Orthorhombic Fe5NiSnGe from first principles

This crystal was built from Mn5NiSnGe (Amm2; itself made from Mn3Sn by substitution) by replacing Mn by Fe.

Method
VASP relaxed the cell in PBE, with PBE PAW potentials (Fe, Ni, Ge_d, Sn_d), a 500 eV cutoff, Gaussian smearing of 0.1 eV. That geometry also served for TPSS (VASP). A copy was also relaxed with the machine-learned potential PET-OMat-S.

Computing times, on virtual CPUs of a shared server
Method | k-points | One run
PBE (VASP) | 9×9×9 | 2.5 min on 8 CPUs
TPSS (VASP) | 9×9×9 | 4.3 min on 12 CPUs
PET-OMat-S | n/a | under 1 s on 1 CPU
One run is the wall time to compute the 8-atom cell from scratch, at fixed geometry with those k-points, plus any analysis of its bands, orbitals and charges, which differs between methods.

The density of states is a broadened average over interpolated bands, and can be 20% or more from the value at the Fermi level itself. The spins were started parallel, and another order may lie lower.

Structure
The crystal is orthorhombic (Amm2). Its primitive cell in JSON:
{"lattice_angstrom": [[0.0, 4.2587, 0.0], [4.636, 0.0, 2.6187], [4.636, 0.0, -2.6187]], "species": ["Fe", "Fe", "Fe", "Fe", "Fe", "Ni", "Ge", "Sn"], "fractional": [[0.0, 0.1661, 0.1661], [0.0, 0.1727, 0.6752], [0.0, 0.6752, 0.1727], [0.5, 0.8468, 0.3007], [0.5, 0.3007, 0.8468], [0.5, 0.8336, 0.8336], [0.5, 0.3316, 0.3316], [0.0, 0.6733, 0.6733]]}

Stability
At 0 K, PET-OMat-S finds no imaginary vibration in a supercell of 64 atoms.

Properties
Property | PBE | PET-OMat-S | TPSS
Formation energy (eV/atom) | −0.021 | −0.018 | n/a
Spin moment per atom (μB) | 1.45 | n/a | 1.48
Volume per atom (Å³) | 12.93 | 12.92 | n/a
Bulk modulus (GPa) | n/a | 118 | n/a
Density of states at E_F (states/eV per atom) | 0.67 | n/a | 0.61

It has no band gap in PBE, and the states at the Fermi level are mainly Fe d.